Computed properties of Sc2TiRu3Si3 (Amm2)

The starting structure is a calculated one from the Open Quantum Materials Database.

Method
Our DFT code relaxed the cell in r2SCAN, with our DFT code's soft PAW datasets, plane waves to 500 eV, Gaussian smearing of 0.1 eV. A copy was also relaxed with the hybrid HSE06 (our DFT code) and PBEsol (our DFT code).

Computing times, on virtual CPUs of a shared AMD EPYC server
Method | k-points | One run
r2SCAN (our DFT code) | 9×5×5 | 79 s on 1 CPU
PBEsol (our DFT code) | 9×5×5 | 45 s on 1 CPU
mBEEF (VASP) | 9×5×5 | not given
LAK (VASP) | 9×5×5 | not given
HSE06 (our DFT code) | 9×5×5 | 2.6 min on 4 CPUs
PBEsol+DMFT (w2dynamics) | 10×6×6 | not given
One run is the wall time to compute the 9-atom cell from scratch, at fixed geometry with those k-points, plus any analysis of its bands, orbitals and charges, which differs between methods. DMFT's k-points and times are for primitive cells, which can have fewer atoms, and one run covers its bands and all the iterations of its loop.

The resistivity is only the part that phonons cause in a perfect, ordered crystal, by the Boltzmann equation with harmonic phonons and no thermal expansion. In tests, half of 74 compounds measured 1.1 to 2 times r2SCAN's value, or 1.2 to 2.1 times PBEsol's, in part from their defects. A quarter measured more, carbides often several times as much, and a few about a third less than was computed. The mean over directions is the inverse of the mean conductivity, and is near a polycrystal's value. HSE06 tends to make a metal's bands too wide and its moments too large, so a GGA is often nearer to measurement.

Structure
The crystal is orthorhombic (Amm2). Its primitive cell in POSCAR format:
Sc2TiRu3Si3
1.0
3.3813 0 0
0 5.8407 3.3968
0 -5.8407 3.3968
Si Sc Ti Ru
3 2 1 3
Direct
0 0.7902 0.7902
0.5 0.4607 0.137
0.5 0.137 0.4607
0 0.2017 0.7969
0 0.7969 0.2017
0 0.3883 0.3883
0.5 0.0477 0.0477
0.5 0.7907 0.5425
0.5 0.5425 0.7907

Properties
Property | Method and value
Formation energy (eV/atom) | r2SCAN gives −0.958, HSE06 gives −1.069, PBEsol gives −0.940
Volume per atom (Å³) | r2SCAN gives 14.91, HSE06 gives 14.69, PBEsol gives 14.65
Resistivity from phonons at 300 K (mean over directions), in μΩ cm | r2SCAN gives 77.1, PBEsol gives 67.0
Bulk modulus (GPa) | PBEsol gives 184

It has no band gap in r2SCAN. It has none in HSE06 either. Dynamical mean-field theory (PBEsol+DMFT in w2dynamics; U = 4.7 eV and J = 0.62 eV on Ru d; U = 3.7 eV and J = 0.57 eV on Ti d) describes the paramagnet at 600 K. Such results depend on U and J. The paramagnet is a Fermi liquid. It has a mass enhancement of 1.2 and no large unscreened d moment.

Stability
At 0 K, r2SCAN finds no imaginary vibration in a supercell of 144 atoms.